Relaxed structures: Ta2TiC3

Films of Ta2TiC3 with (001) faces were cut to different thicknesses. Each has the bulk's composition, and bare surfaces. Indices refer to the conventional cell of the ordered crystal (Immm). On the cubic axes of the simpler crystal in which Ti and Ta aren't told apart, (001) is of the type {110}. The in-plane lattice was held at the bulk's, and all atoms relaxed.

Ta2TiC3 (Immm), relaxed in PBE (GPAW):
{"group": "Immm", "cell": {"a": 3.14, "b": 4.431, "c": 9.409}, "sites": [["C", "2d", 0, 0.5, 0], ["C", "4j", 0, 0.5, 0.3356], ["Ta", "4i", 0, 0, 0.3349], ["Ti", "2a", 0, 0, 0]]}

The (001) surface of Ta2TiC3 (Immm), 4.7 Å film, relaxed in PBE (GPAW):
6
Lattice="4.4314 0 0 0 3.1397 0 0 0 16.1066" pbc="T T F"
C 2.216 0 6.468
Ta 0 0 6.625
C 0 1.57 8.053
Ti 2.216 1.57 8.053
Ta 0 0 9.482
C 2.216 0 9.639

The (001) surface of Ta2TiC3 (Immm), 9.4 Å film, relaxed in PBE (GPAW):
12
Lattice="4.4314 0 0 0 3.1397 0 0 0 20.811" pbc="T T F"
C 2.216 0 6.479
Ta 0 0 6.626
C 0 1.57 8.023
Ti 2.216 1.57 7.986
Ta 0 0 9.605
C 2.216 0 9.599
C 0 1.57 11.212
Ta 2.216 1.57 11.206
Ti 0 0 12.825
C 2.216 0 12.788
Ta 2.216 1.57 14.185
C 0 1.57 14.332

The (001) surface of Ta2TiC3 (Immm), 14.1 Å film, relaxed in PBE (GPAW):
18
Lattice="4.4314 0 0 0 3.1397 0 0 0 25.5154" pbc="T T F"
C 2.216 0 6.484
Ta 0 0 6.642
C 0 1.57 8.024
Ti 2.216 1.57 7.991
Ta 0 0 9.615
C 2.216 0 9.603
C 0 1.57 11.218
Ta 2.216 1.57 11.197
Ti 0 0 12.758
C 2.216 0 12.758
C 0 1.57 14.298
Ta 2.216 1.57 14.318
Ta 0 0 15.901
C 2.216 0 15.913
C 0 1.57 17.492
Ti 2.216 1.57 17.525
Ta 0 0 18.873
C 2.216 0 19.031

The (001) surface of Ta2TiC3 (Immm), 18.8 Å film, relaxed in PBE (GPAW):
24
Lattice="4.4314 0 0 0 3.1397 0 0 0 30.2198" pbc="T T F"
C 2.216 0 6.484
Ta 0 0 6.64
C 0 1.57 8.023
Ti 2.216 1.57 7.98
Ta 0 0 9.611
C 2.216 0 9.606
C 0 1.57 11.216
Ta 2.216 1.57 11.202
Ti 0 0 12.764
C 2.216 0 12.755
C 0 1.57 14.301
Ta 2.216 1.57 14.317
Ta 0 0 15.903
C 2.216 0 15.919
C 0 1.57 17.465
Ti 2.216 1.57 17.455
Ta 0 0 19.018
C 2.216 0 19.004
C 0 1.57 20.614
Ta 2.216 1.57 20.609
Ti 0 0 22.24
C 2.216 0 22.197
Ta 2.216 1.57 23.58
C 0 1.57 23.735
